Relaxed structures: AlP

Biaxial strain was applied to AlP in the (001) plane. Positive strain is tensile. The atoms and the rest of the lattice relaxed, so that the only stress is the imposed one.

AlP (F-43m), relaxed in TPSS (VASP):
{"group": "F-43m", "cell": {"a": 5.491}, "sites": [["Al", "4a", 0, 0, 0], ["P", "4d", 0.25, 0.25, 0.75]]}

AlP (F-43m), -1.5% biaxial strain in the (001) plane, relaxed in PBEsol (ABINIT):
{"group": "I-4m2", "cell": {"a": 3.809, "c": 5.552}, "sites": [["Al", "2a", 0, 0, 0], ["P", "2c", 0, 0.5, 0.25]]}

AlP (F-43m), -1.5% biaxial strain in the (001) plane, relaxed in PBE (GPAW):
{"group": "I-4m2", "cell": {"a": 3.839, "c": 5.592}, "sites": [["Al", "2a", 0, 0, 0], ["P", "2c", 0, 0.5, 0.25]]}

AlP (F-43m), -1.5% biaxial strain in the (001) plane, relaxed in TPSS (VASP):
{"group": "I-4m2", "cell": {"a": 3.824, "c": 5.572}, "sites": [["Al", "2a", 0, 0, 0], ["P", "2c", 0, 0.5, 0.25]]}

AlP (F-43m), +1.5% biaxial strain in the (001) plane, relaxed in PBEsol (ABINIT):
{"group": "I-4m2", "cell": {"a": 3.925, "c": 5.383}, "sites": [["Al", "2a", 0, 0, 0], ["P", "2c", 0, 0.5, 0.25]]}

AlP (F-43m), +1.5% biaxial strain in the (001) plane, relaxed in TPSS (VASP):
{"group": "I-4m2", "cell": {"a": 3.941, "c": 5.406}, "sites": [["Al", "2a", 0, 0, 0], ["P", "2c", 0, 0.5, 0.25]]}

AlP (F-43m), +3% biaxial strain in the (001) plane, relaxed in PBEsol (ABINIT):
{"group": "I-4m2", "cell": {"a": 3.983, "c": 5.292}, "sites": [["Al", "2a", 0, 0, 0], ["P", "2c", 0, 0.5, 0.25]]}

AlP (F-43m), +3% biaxial strain in the (001) plane, relaxed in PBE (GPAW):
{"group": "I-4m2", "cell": {"a": 4.015, "c": 5.345}, "sites": [["Al", "2a", 0, 0, 0], ["P", "2c", 0, 0.5, 0.25]]}

AlP (F-43m), +3% biaxial strain in the (001) plane, relaxed in TPSS (VASP):
{"group": "I-4m2", "cell": {"a": 3.999, "c": 5.32}, "sites": [["Al", "2a", 0, 0, 0], ["P", "2d", 0, 0.5, 0.75]]}

AlP (F-43m), +3% biaxial strain in the (001) plane, other dimensions held, relaxed in PBEsol (ABINIT):
{"group": "I-4m2", "cell": {"a": 3.983, "c": 5.469}, "sites": [["Al", "2a", 0, 0, 0], ["P", "2c", 0, 0.5, 0.25]]}

AlP (F-43m), +3% biaxial strain in the (001) plane, other dimensions held, relaxed in PBE (GPAW):
{"group": "I-4m2", "cell": {"a": 4.015, "c": 5.512}, "sites": [["Al", "2a", 0, 0, 0], ["P", "2c", 0, 0.5, 0.25]]}

AlP (F-43m), +3% biaxial strain in the (001) plane, other dimensions held, relaxed in TPSS (VASP):
{"group": "I-4m2", "cell": {"a": 3.999, "c": 5.491}, "sites": [["Al", "2a", 0, 0, 0], ["P", "2d", 0, 0.5, 0.75]]}
